Crystal record: BePb4S3Se2 (I4/mmm)

BePb4S3Se2 was modelled from MgPb4S3Se2 (I4/mmm; itself made from PbS by substitution) by replacing Mg by Be.

How was it computed?
Structure relaxed by HSE06 in our DFT code. Also run on that structure: r2SCAN+rVV10+SOC (our DFT code). Relaxed separately: r2SCAN (our DFT code).

Computing times, on virtual CPUs of a shared AMD EPYC server
Method | k-points | One run
HSE06 (our DFT code) | 6×6×6 | 36 s on 8 CPUs
r2SCAN (our DFT code) | 6×6×6 | 48 s on 1 CPU
MS-PBEl (VASP) | 6×6×6 | not given
r2SCAN+rVV10+SOC (our DFT code) | 6×6×6 | 49 s on 2 CPUs
HISS+SOC (our DFT code) | 3×3×3 | 2 min on 4 CPUs
One run is the wall time to compute the 10-atom cell from scratch, at fixed geometry with those k-points, plus any analysis of its bands, orbitals and charges, which differs between methods.

A machine-learned potential finds that this structure, once disturbed, distorts and gains at least 140 meV per atom. The formation energy's elemental references include the S8 molecule.

Where are the atoms?
data_BePb4S3Se2
_symmetry_space_group_name_H-M 'I4/mmm'
_symmetry_Int_Tables_number 139
_cell_length_a 4.263
_cell_length_b 4.263
_cell_length_c 29.997
_cell_angle_alpha 90
_cell_angle_beta 90
_cell_angle_gamma 90
loop_
_atom_site_label
_atom_site_fract_x
_atom_site_fract_y
_atom_site_fract_z
Be1 0 0 0
S1 0 0 0.0681
S2 0 0 0.5
Se1 0 0 0.2942
Pb1 0 0 0.1999
Pb2 0 0 0.416

What is known of its stability?
At 0 K, PBEsol in our DFT code finds it unstable against strain.

What does the calculation predict?
Property | HSE06 | r2SCAN | r2SCAN+rVV10+SOC
Band gap (eV) | 1.53 | 1.08 | 0.92
Formation energy (eV/atom) | −0.495 | −0.581 | n/a
Volume per atom (Å³) | 27.25 | 26.85 | n/a
Harmonic-mean electron mass (m_e) | n/a | 0.429 | n/a
Harmonic-mean hole mass (m_e) | n/a | 0.80 | n/a

In HSE06 the gap is indirect. PBEsol in our DFT code disagrees on the harmonic-mean hole mass, giving 0.42 m_e.